Relaxed structures: CaF2

In CaF2, one F atom in 16 was replaced by O, S or Se. All runs used one cell of 24 atoms, in which the atoms and the lattice relaxed.

O substituting for F in CaF2 (Fm-3m), 1 in 16, spin-polarized, relaxed in PBEsol (Quantum ESPRESSO):
{"group": "F-43m", "cell": {"a": 10.858}, "sites": [["Ca", "16e", 0.1243, 0.1243, 0.6243], ["Ca", "16e", 0.1248, 0.1248, 0.1248], ["F", "4a", 0, 0, 0], ["F", "4b", 0, 0, 0.5], ["F", "4c", 0.25, 0.25, 0.25], ["F", "24f", 0, 0, 0.25], ["F", "24g", 0.0008, 0.25, 0.25], ["O", "4d", 0.25, 0.25, 0.75]]}

S substituting for F in CaF2 (Fm-3m), 1 in 16, spin-polarized, relaxed in PBEsol (Quantum ESPRESSO):
{"group": "I-4m2", "cell": {"a": 7.913, "c": 10.85}, "sites": [["Ca", "8i", 0, 0.2455, 0.3734], ["Ca", "8i", 0, 0.2726, 0.8721], ["F", "2b", 0, 0, 0.5], ["F", "2c", 0, 0.5, 0.25], ["F", "2d", 0, 0.5, 0.75], ["F", "4e", 0, 0, 0.2433], ["F", "4f", 0, 0.5, 0.001], ["F", "8g", 0.2353, 0.2353, 0.5], ["F", "8h", 0.2438, 0.2562, 0.75], ["S", "2a", 0, 0, 0]]}

Se substituting for F in CaF2 (Fm-3m), 1 in 16, spin-polarized, relaxed in PBEsol (Quantum ESPRESSO):
{"group": "F-43m", "cell": {"a": 11.162}, "sites": [["Ca", "16e", 0.1142, 0.1142, 0.6142], ["Ca", "16e", 0.1267, 0.1267, 0.1267], ["F", "4a", 0, 0, 0], ["F", "4b", 0, 0, 0.5], ["F", "4c", 0.25, 0.25, 0.25], ["F", "24f", 0, 0, 0.256], ["F", "24g", 0.0117, 0.25, 0.25], ["Se", "4d", 0.25, 0.25, 0.75]]}
